Relaxed structures: GeTiTe3

Sheets with different numbers of (0001) layers were taken from layered GeTiTe3, stacked as in the bulk. Indices refer to the conventional cell of the ordered crystal (R-3). Each sheet stands free in vacuum, and its atoms and in-plane lattice relaxed.

GeTiTe3 (R-3), spin-polarized, relaxed in LDA (GPAW):
{"group": "R-3", "cell": {"a": 6.756, "c": 19.803}, "sites": [["Ge", "6c", 0, 0, 0.4394], ["Te", "18f", 0.0021, 0.6291, 0.4101], ["Ti", "6c", 0, 0, 0.1655]]}

GeTiTe3 (R-3), spin-polarized, relaxed in r2SCAN+D3(BJ) (GPAW) (doubtful):
{"group": "R-3", "cell": {"a": 6.877, "c": 20.719}, "sites": [["Ge", "6c", 0, 0, 0.4421], ["Te", "18f", 0.0019, 0.6357, 0.4135], ["Ti", "6c", 0, 0, 0.1659]]}

A sheet of GeTiTe3 (R-3), 1 layer, spin-polarized, relaxed in rVV10 (our DFT code):
10
Lattice="6.972 0 0 -3.486 6.0379 0 0 0 16.6332" pbc="T T F"
Te 4.778 0.225 6.483
Te 1.292 1.787 6.483
Te 4.388 4.025 6.483
Ge 0 4.025 7.083
Ti 0 0 8.317
Ti 3.486 2.013 8.317
Ge 0 4.025 9.551
Te 2.194 0.225 10.15
Te 5.68 1.787 10.15
Te 2.584 4.025 10.15

A sheet of GeTiTe3 (R-3), 1 layer, spin-polarized, relaxed in LDA (GPAW) (doubtful):
10
Lattice="6.7049 0 0 -3.3525 5.8066 0 0 0 16.6332" pbc="T T F"
Te 4.603 0.231 6.516
Te 1.251 1.704 6.516
Te 4.203 3.871 6.516
Ge 0 3.871 7.118
Ti 0 0 8.317
Ti 3.352 1.936 8.317
Ge 0 3.871 9.515
Te 2.101 0.231 10.117
Te 5.454 1.704 10.117
Te 2.502 3.871 10.117

A sheet of GeTiTe3 (R-3), 1 layer, spin-polarized, relaxed in r2SCAN+D3(BJ) (VASP) (doubtful):
10
Lattice="6.9171 0 0 -3.4585 5.9904 0 0 0 16.6332" pbc="T T F"
Te 4.71 0.17 6.506
Te 1.251 1.827 6.506
Te 4.415 3.994 6.506
Ge 0 3.994 7.123
Ti 0 0 8.317
Ti 3.459 1.997 8.317
Ge 0 3.994 9.51
Te 2.208 0.17 10.127
Te 5.666 1.827 10.127
Te 2.502 3.994 10.127
